Relaxed structures: YMnGe

One point defect at a time was put into YMnGe: Mn vacancy; Ge vacancy; Y vacancy. The perfect cell has 24 atoms. Its lattice was held, and the atoms relaxed.

YMnGe (Pnma), spin-polarized, relaxed in r2SCAN:
{"group": "Pnma", "cell": {"a": 7.05, "b": 4.147, "c": 8.2}, "sites": [["Ge", "4c", 0.2265, 0.75, 0.6182], ["Mn", "4c", 0.1417, 0.25, 0.439], ["Y", "4c", 0.0232, 0.25, 0.8187]]}

A neutral Mn vacancy in YMnGe (Pnma), 24-atom cell, spin-polarized, relaxed in r2SCAN:
23
Lattice="7.0502 4.1468 0 7.0502 -4.1468 0 0 -4.1468 -8.1997" pbc="T T T"
Mn 11.543 -3.11 -7.714
Ge 1.832 -3.11 -7.304
Ge 8.963 -3.11 -7.206
Y 6.883 -5.174 -6.691
Y 6.883 -1.047 -6.691
Y 3.387 -1.147 -5.658
Y 10.437 -0.926 -5.658
Ge 12.435 -3.11 -5.075
Ge 5.554 -3.11 -4.896
Mn 8.126 -3.11 -4.623
Mn 8.065 1.037 -4.649
Mn 6.04 -5.245 -3.569
Mn 6.04 -0.975 -3.569
Ge 1.609 -1.044 -3.16
Ge 8.659 -1.029 -3.16
Y 3.681 -3.11 -2.617
Y 10.75 -3.11 -2.491
Y 7.203 -3.11 -1.549
Y 7.219 1.037 -1.497
Ge 5.135 -1.053 -0.935
Ge 12.185 -1.02 -0.935
Mn 2.507 -1.069 -0.52
Mn 9.557 -1.005 -0.52

A neutral Mn vacancy in YMnGe (Pnma), 24-atom cell, spin-polarized, relaxed in PBEsol:
23
Lattice="6.9453 4.0814 0 6.9453 -4.0814 0 0 -4.0814 -7.8135" pbc="T T T"
Mn 11.358 -3.061 -7.333
Ge 1.88 -3.061 -7.022
Ge 8.868 -3.061 -6.869
Y 6.84 -5.113 -6.337
Y 6.84 -1.01 -6.337
Y 3.407 -1.116 -5.438
Y 10.352 -0.925 -5.438
Ge 12.311 -3.061 -4.795
Ge 5.545 -3.061 -4.603
Mn 7.951 1.02 -4.457
Mn 8.031 -3.061 -4.41
Mn 5.945 -5.17 -3.373
Mn 5.945 -0.952 -3.373
Ge 1.543 -1.031 -3.058
Ge 8.489 -1.01 -3.058
Y 3.59 -3.061 -2.484
Y 10.529 -3.061 -2.333
Y 7.026 -3.061 -1.509
Y 7.075 1.02 -1.455
Ge 4.982 -1.047 -0.848
Ge 11.927 -0.994 -0.848
Mn 2.432 -1.089 -0.519
Mn 9.378 -0.952 -0.519

A neutral Ge vacancy in YMnGe (Pnma), 24-atom cell, spin-polarized, relaxed in r2SCAN:
23
Lattice="7.0502 4.1468 0 7.0502 -4.1468 0 0 -4.1468 -8.1997" pbc="T T T"
Mn 4.462 -3.11 -7.811
Mn 11.553 -3.11 -7.715
Ge 1.911 -3.11 -7.221
Ge 8.964 -3.11 -7.143
Y 6.876 -5.175 -6.722
Y 6.876 -1.045 -6.722
Y 3.349 -1.055 -5.585
Y 10.399 -1.018 -5.585
Ge 12.517 -3.11 -5.105
Mn 8.104 1.037 -4.598
Mn 7.947 -3.11 -4.524
Mn 6.085 -5.177 -3.602
Mn 6.085 -1.043 -3.602
Ge 1.617 -1.048 -3.094
Ge 8.668 -1.026 -3.094
Y 3.728 -3.11 -2.692
Y 10.746 -3.11 -2.67
Y 7.227 -3.11 -1.465
Y 7.228 1.037 -1.437
Ge 5.106 -1.045 -0.999
Ge 12.156 -1.029 -0.999
Mn 2.528 -1.074 -0.477
Mn 9.578 -1 -0.477

A neutral Ge vacancy in YMnGe (Pnma), 24-atom cell, spin-polarized, relaxed in PBEsol:
23
Lattice="6.9453 4.0814 0 6.9453 -4.0814 0 0 -4.0814 -7.8135" pbc="T T T"
Mn 4.331 -3.061 -7.506
Mn 11.363 -3.061 -7.353
Ge 1.906 -3.061 -6.858
Ge 8.868 -3.061 -6.829
Y 6.796 -5.07 -6.361
Y 6.796 -1.052 -6.361
Y 3.363 -1.036 -5.362
Y 10.308 -1.005 -5.362
Ge 12.379 -3.061 -4.828
Mn 7.955 1.02 -4.378
Mn 7.757 -3.061 -4.29
Mn 6.034 -5.046 -3.453
Mn 6.034 -1.077 -3.453
Ge 1.581 -1.038 -2.965
Ge 8.527 -1.003 -2.965
Y 3.652 -3.061 -2.542
Y 10.541 -3.061 -2.523
Y 7.094 -3.061 -1.395
Y 7.08 1.02 -1.414
Ge 5.002 -1.039 -0.931
Ge 11.947 -1.002 -0.931
Mn 2.507 -1.044 -0.442
Mn 9.452 -0.997 -0.442

A neutral Y vacancy in YMnGe (Pnma), 24-atom cell, spin-polarized, relaxed in r2SCAN:
23
Lattice="7.0502 4.1468 0 7.0502 -4.1468 0 0 -4.1468 -8.1997" pbc="T T T"
Mn 11.554 -3.11 -7.762
Mn 4.541 -3.11 -7.683
Ge 1.938 -3.11 -7.247
Ge 8.983 -3.11 -7.198
Y 6.888 -5.213 -6.716
Y 6.888 -1.007 -6.716
Y 3.359 -1.068 -5.551
Y 10.409 -1.005 -5.551
Ge 5.46 -3.11 -5.091
Ge 12.473 -3.11 -5.063
Mn 8.032 -3.11 -4.613
Mn 8.023 1.037 -4.558
Mn 6.053 -5.175 -3.595
Mn 6.053 -1.046 -3.595
Ge 1.596 -1.027 -3.144
Ge 8.646 -1.046 -3.144
Y 10.736 -3.11 -2.588
Y 7.178 -3.11 -1.5
Y 7.238 1.037 -1.493
Ge 12.186 -1.064 -0.962
Ge 5.136 -1.01 -0.962
Mn 2.571 -1.058 -0.538
Mn 9.621 -1.016 -0.538

A neutral Y vacancy in YMnGe (Pnma), 24-atom cell, spin-polarized, relaxed in PBEsol:
23
Lattice="6.9453 4.0814 0 6.9453 -4.0814 0 0 -4.0814 -7.8135" pbc="T T T"
Mn 11.347 -3.061 -7.408
Mn 4.459 -3.061 -7.333
Ge 1.938 -3.061 -6.931
Ge 8.891 -3.061 -6.826
Y 6.814 -5.106 -6.395
Y 6.814 -1.016 -6.395
Y 3.355 -1.069 -5.283
Y 10.3 -0.972 -5.283
Ge 5.441 -3.061 -4.763
Ge 12.321 -3.061 -4.848
Mn 7.933 -3.061 -4.365
Mn 7.861 1.02 -4.367
Mn 6.008 -5.133 -3.45
Mn 6.008 -0.989 -3.45
Ge 1.548 -1.033 -2.987
Ge 8.493 -1.008 -2.987
Y 10.533 -3.061 -2.455
Y 7.01 -3.061 -1.485
Y 7.103 1.02 -1.423
Ge 4.986 -1.024 -0.95
Ge 11.931 -1.017 -0.95
Mn 2.529 -1.062 -0.479
Mn 9.474 -0.978 -0.479
